Trigonal Ga2AlP2Sb from first principles

The starting structure is that of GaP (F-43m), with 1/3 of the P replaced by Sb and 1/3 of the Ga replaced by Al in one ordered arrangement.

How was it computed?
The geometry is from PBEsol (VASP, 450 eV cutoff) under symmetry constraints. Values from the machine-learned potential PET-OMat-S follow a separate relaxation.

Computing times, on virtual CPUs of a shared server
Method | k-points | One run
PBEsol (VASP) | 8×8×3 | 57 s on 1 CPU
PET-OMat-S | n/a | under 1 s on 1 CPU
One run is the wall time to compute the 6-atom cell from scratch, at fixed geometry with those k-points, plus any analysis of its bands, orbitals and charges, which differs between methods.

The formation energy's elemental references include orthorhombic P.

What does the calculation predict?
Formation energy (eV/atom): PBEsol gives −0.293, PET-OMat-S gives −0.325
Volume per atom (Å³): PBEsol gives 22.85, PET-OMat-S gives 23.65
Bulk modulus (GPa): PBEsol gives 71, PET-OMat-S gives 62
Highest TO phonon at Γ (cm⁻¹): PBEsol gives 418, PET-OMat-S gives 410

It has no band gap in PBEsol.

What is known of its stability?
At 0 K, PBEsol finds no imaginary vibration at the zone centre.

Where are the atoms?
The crystal is trigonal (P3m1). Its primitive cell in extended XYZ format, in Å:
6
Lattice="4.0107 0 0 -2.0054 3.4734 0 0 0 9.841" pbc="T T T"
Al 2.005 1.158 6.568
P 0 0 7.275
P 2.005 1.158 4.196
Ga 0 0 9.628
Ga 0 2.316 3.476
Sb 0 2.316 0.841

Al has 4 P at 2.37 to 2.42 Å.